Relaxed structures: AgCu2SbSe4

In AgCu2SbSe4, one Ag atom in 4 was replaced by Mg, Au or Hg. All runs used one cell of 32 atoms, in which the atoms and the lattice relaxed.

AgCu2SbSe4 (I-42m), relaxed in HSE12s (our DFT code):
{"group": "I-42m", "cell": {"a": 5.934, "c": 11.18}, "sites": [["Ag", "2a", 0, 0, 0], ["Cu", "4d", 0, 0.5, 0.25], ["Sb", "2b", 0, 0, 0.5], ["Se", "8i", 0.2383, 0.2383, 0.3635]]}

Mg substituting for Ag in AgCu2SbSe4 (I-42m), 1 in 4, relaxed in r2SCAN (our DFT code):
{"group": "I-4m2", "cell": {"a": 8.265, "c": 22.774}, "sites": [["Ag", "2b", 0, 0, 0.5], ["Ag", "2c", 0, 0.5, 0.25], ["Ag", "2d", 0, 0.5, 0.75], ["Cu", "16j", 0.2478, 0.25, 0.1257], ["Mg", "2a", 0, 0, 0], ["Sb", "4e", 0, 0, 0.2516], ["Sb", "4f", 0, 0.5, 0.0031], ["Se", "8i", 0, 0.2452, 0.1812], ["Se", "8i", 0, 0.248, 0.9301], ["Se", "8i", 0, 0.2488, 0.6792], ["Se", "8i", 0, 0.2508, 0.4277]]}

Mg substituting for Ag in AgCu2SbSe4 (I-42m), 1 in 4, relaxed in PBEsol (our DFT code):
{"group": "I-4m2", "cell": {"a": 8.181, "c": 22.655}, "sites": [["Ag", "2b", 0, 0, 0.5], ["Ag", "2c", 0, 0.5, 0.25], ["Ag", "2d", 0, 0.5, 0.75], ["Cu", "16j", 0.2486, 0.2507, 0.1257], ["Mg", "2a", 0, 0, 0], ["Sb", "4e", 0, 0, 0.2511], ["Sb", "4f", 0, 0.5, 0.0031], ["Se", "8i", 0, 0.2457, 0.4275], ["Se", "8i", 0, 0.2484, 0.9289], ["Se", "8i", 0, 0.2504, 0.1801], ["Se", "8i", 0, 0.2529, 0.6789]]}

Mg substituting for Ag in AgCu2SbSe4 (I-42m), 1 in 4, relaxed in HSE06 (our DFT code):
{"group": "I-4m2", "cell": {"a": 8.341, "c": 22.63}, "sites": [["Ag", "2b", 0, 0, 0.5], ["Ag", "2c", 0, 0.5, 0.25], ["Ag", "2d", 0, 0.5, 0.75], ["Cu", "16j", 0.2474, 0.2495, 0.1256], ["Mg", "2a", 0, 0, 0], ["Sb", "4e", 0, 0, 0.2517], ["Sb", "4f", 0, 0.5, 0.0026], ["Se", "8i", 0, 0.2404, 0.1829], ["Se", "8i", 0, 0.2432, 0.6806], ["Se", "8i", 0, 0.2502, 0.9317], ["Se", "8i", 0, 0.2554, 0.4292]]}

Au substituting for Ag in AgCu2SbSe4 (I-42m), 1 in 4, relaxed in r2SCAN (our DFT code):
{"group": "I-4m2", "cell": {"a": 8.256, "c": 22.635}, "sites": [["Ag", "2b", 0, 0, 0.5], ["Ag", "2c", 0, 0.5, 0.25], ["Ag", "2d", 0, 0.5, 0.75], ["Au", "2a", 0, 0, 0], ["Cu", "16j", 0.2487, 0.2494, 0.8752], ["Sb", "4e", 0, 0, 0.2504], ["Sb", "4f", 0, 0.5, 0.0004], ["Se", "8i", 0, 0.2452, 0.1799], ["Se", "8i", 0, 0.2462, 0.6792], ["Se", "8i", 0, 0.2509, 0.9305], ["Se", "8i", 0, 0.2547, 0.4296]]}

Au substituting for Ag in AgCu2SbSe4 (I-42m), 1 in 4, relaxed in PBEsol (our DFT code):
{"group": "I-4m2", "cell": {"a": 8.151, "c": 22.636}, "sites": [["Ag", "2b", 0, 0, 0.5], ["Ag", "2c", 0, 0.5, 0.25], ["Ag", "2d", 0, 0.5, 0.75], ["Au", "2a", 0, 0, 0], ["Cu", "16j", 0.2491, 0.2491, 0.8751], ["Sb", "4e", 0, 0, 0.2505], ["Sb", "4f", 0, 0.5, 0.0003], ["Se", "8i", 0, 0.2459, 0.9296], ["Se", "8i", 0, 0.2494, 0.4291], ["Se", "8i", 0, 0.2505, 0.1794], ["Se", "8i", 0, 0.2517, 0.6786]]}

Au substituting for Ag in AgCu2SbSe4 (I-42m), 1 in 4, relaxed in HSE06 (our DFT code):
{"group": "I-4m2", "cell": {"a": 8.336, "c": 22.467}, "sites": [["Ag", "2b", 0, 0, 0.5], ["Ag", "2c", 0, 0.5, 0.25], ["Ag", "2d", 0, 0.5, 0.75], ["Au", "2a", 0, 0, 0], ["Cu", "16j", 0.2489, 0.2495, 0.8752], ["Sb", "4e", 0, 0, 0.2504], ["Sb", "4f", 0, 0.5, 0.0004], ["Se", "8i", 0, 0.2403, 0.1814], ["Se", "8i", 0, 0.241, 0.6808], ["Se", "8i", 0, 0.2559, 0.9323], ["Se", "8i", 0, 0.2594, 0.431]]}

Hg substituting for Ag in AgCu2SbSe4 (I-42m), 1 in 4, relaxed in r2SCAN (our DFT code):
{"group": "I-4m2", "cell": {"a": 8.286, "c": 22.804}, "sites": [["Ag", "2b", 0, 0, 0.5], ["Ag", "2c", 0, 0.5, 0.25], ["Ag", "2d", 0, 0.5, 0.75], ["Cu", "16j", 0.2485, 0.2507, 0.3737], ["Hg", "2a", 0, 0, 0], ["Sb", "4e", 0, 0, 0.2504], ["Sb", "4f", 0, 0.5, 0.003], ["Se", "8i", 0, 0.2464, 0.1804], ["Se", "8i", 0, 0.2474, 0.68], ["Se", "8i", 0, 0.2498, 0.4281], ["Se", "8i", 0, 0.256, 0.9275]]}

Hg substituting for Ag in AgCu2SbSe4 (I-42m), 1 in 4, relaxed in PBEsol (our DFT code):
{"group": "I-4m2", "cell": {"a": 8.192, "c": 22.708}, "sites": [["Ag", "2b", 0, 0, 0.5], ["Ag", "2c", 0, 0.5, 0.25], ["Ag", "2d", 0, 0.5, 0.75], ["Cu", "16j", 0.248, 0.2504, 0.3738], ["Hg", "2a", 0, 0, 0], ["Sb", "4e", 0, 0, 0.2502], ["Sb", "4f", 0, 0.5, 0.0029], ["Se", "8i", 0, 0.2453, 0.4279], ["Se", "8i", 0, 0.2512, 0.1796], ["Se", "8i", 0, 0.2518, 0.6796], ["Se", "8i", 0, 0.2544, 0.9268]]}

Hg substituting for Ag in AgCu2SbSe4 (I-42m), 1 in 4, relaxed in HSE06 (our DFT code):
{"group": "I-4m2", "cell": {"a": 8.368, "c": 22.622}, "sites": [["Ag", "2b", 0, 0, 0.5], ["Ag", "2c", 0, 0.5, 0.25], ["Ag", "2d", 0, 0.5, 0.75], ["Cu", "16j", 0.2488, 0.2512, 0.1262], ["Hg", "2a", 0, 0, 0], ["Sb", "4e", 0, 0, 0.2506], ["Sb", "4f", 0, 0.5, 0.0027], ["Se", "8i", 0, 0.241, 0.1823], ["Se", "8i", 0, 0.2423, 0.6814], ["Se", "8i", 0, 0.2549, 0.4296], ["Se", "8i", 0, 0.2574, 0.9296]]}

Hg substituting for Ag in AgCu2SbSe4 (I-42m), 1 in 4, relaxed in HSE12s (our DFT code):
{"group": "I-4m2", "cell": {"a": 8.398, "c": 22.572}, "sites": [["Ag", "2b", 0, 0, 0.5], ["Ag", "2c", 0, 0.5, 0.25], ["Ag", "2d", 0, 0.5, 0.75], ["Cu", "16j", 0.2485, 0.251, 0.1262], ["Hg", "2a", 0, 0, 0], ["Sb", "4e", 0, 0, 0.2508], ["Sb", "4f", 0, 0.5, 0.0024], ["Se", "8i", 0, 0.2389, 0.183], ["Se", "8i", 0, 0.2402, 0.6818], ["Se", "8i", 0, 0.2575, 0.4303], ["Se", "8i", 0, 0.258, 0.9305]]}

Hg substituting for Ag in AgCu2SbSe4 (I-42m), 1 in 4, relaxed in LDA (CP2K):
{"group": "I-4m2", "cell": {"a": 8.134, "c": 22.69}, "sites": [["Ag", "2b", 0, 0, 0.5], ["Ag", "2c", 0, 0.5, 0.25], ["Ag", "2d", 0, 0.5, 0.75], ["Cu", "16j", 0.248, 0.2503, 0.3738], ["Hg", "2a", 0, 0, 0], ["Sb", "4e", 0, 0, 0.2501], ["Sb", "4f", 0, 0.5, 0.0029], ["Se", "8i", 0, 0.2438, 0.4279], ["Se", "8i", 0, 0.2529, 0.9268], ["Se", "8i", 0, 0.253, 0.1796], ["Se", "8i", 0, 0.2532, 0.6796]]}
